Relaxed structures: BeAg2SiTe4

In BeAg2SiTe4, every Ag atom was replaced by Li or Au. Each began in the structure of BeAg2SiTe4, and the atoms and the lattice relaxed within its symmetry.

BeAg2SiTe4 (I-4), relaxed in r2SCAN (our DFT code):
{"group": "I-4", "cell": {"a": 6.26, "c": 11.462}, "sites": [["Ag", "2a", 0, 0, 0], ["Ag", "2d", 0, 0.5, 0.75], ["Be", "2b", 0, 0, 0.5], ["Si", "2c", 0, 0.5, 0.25], ["Te", "8g", 0.211, 0.2459, 0.3793]]}

BeLi2SiTe4 (I-4), relaxed in PBEsol (VASP):
{"group": "I-4", "cell": {"a": 6.275, "c": 10.909}, "sites": [["Be", "2b", 0, 0, 0.5], ["Li", "2a", 0, 0, 0], ["Li", "2d", 0, 0.5, 0.75], ["Si", "2c", 0, 0.5, 0.25], ["Te", "8g", 0.2148, 0.2472, 0.3815]]}

BeLi2SiTe4 (I-4), relaxed in LAK (VASP):
{"group": "I-4", "cell": {"a": 6.359, "c": 11.298}, "sites": [["Be", "2b", 0, 0, 0.5], ["Li", "2a", 0, 0, 0], ["Li", "2d", 0, 0.5, 0.75], ["Si", "2c", 0, 0.5, 0.25], ["Te", "8g", 0.2127, 0.2488, 0.38]]}

BeAu2SiTe4 (I-4), relaxed in PBEsol (VASP):
{"group": "I-4", "cell": {"a": 6.072, "c": 11.647}, "sites": [["Au", "2a", 0, 0, 0], ["Au", "2d", 0, 0.5, 0.75], ["Be", "2b", 0, 0, 0.5], ["Si", "2c", 0, 0.5, 0.25], ["Te", "8g", 0.2223, 0.2421, 0.38]]}

BeAu2SiTe4 (I-4), relaxed in LAK (VASP):
{"group": "I-4", "cell": {"a": 6.243, "c": 11.831}, "sites": [["Au", "2a", 0, 0, 0], ["Au", "2d", 0, 0.5, 0.75], ["Be", "2b", 0, 0, 0.5], ["Si", "2c", 0, 0.5, 0.25], ["Te", "8g", 0.2172, 0.2449, 0.3788]]}

BeAu2SiTe4 (I-4), held on the lattice of BeAg2SiTe4, relaxed in r2SCAN (our DFT code):
{"group": "I-4", "cell": {"a": 6.26, "c": 11.462}, "sites": [["Au", "2a", 0, 0, 0], ["Au", "2d", 0, 0.5, 0.75], ["Be", "2b", 0, 0, 0.5], ["Si", "2c", 0, 0.5, 0.25], ["Te", "8g", 0.2191, 0.245, 0.3792]]}

BeAu2SiTe4 (I-4), held on the lattice of BeAg2SiTe4, relaxed in PBEsol (VASP):
{"group": "I-4", "cell": {"a": 6.157, "c": 11.48}, "sites": [["Au", "2a", 0, 0, 0], ["Au", "2d", 0, 0.5, 0.75], ["Be", "2b", 0, 0, 0.5], ["Si", "2c", 0, 0.5, 0.25], ["Te", "8g", 0.2224, 0.2427, 0.3801]]}

BeAu2SiTe4 (I-4), held on the lattice of BeAg2SiTe4, relaxed in LAK (VASP):
{"group": "I-4", "cell": {"a": 6.409, "c": 11.595}, "sites": [["Au", "2a", 0, 0, 0], ["Au", "2d", 0, 0.5, 0.75], ["Be", "2b", 0, 0, 0.5], ["Si", "2c", 0, 0.5, 0.25], ["Te", "8g", 0.2158, 0.2464, 0.3789]]}
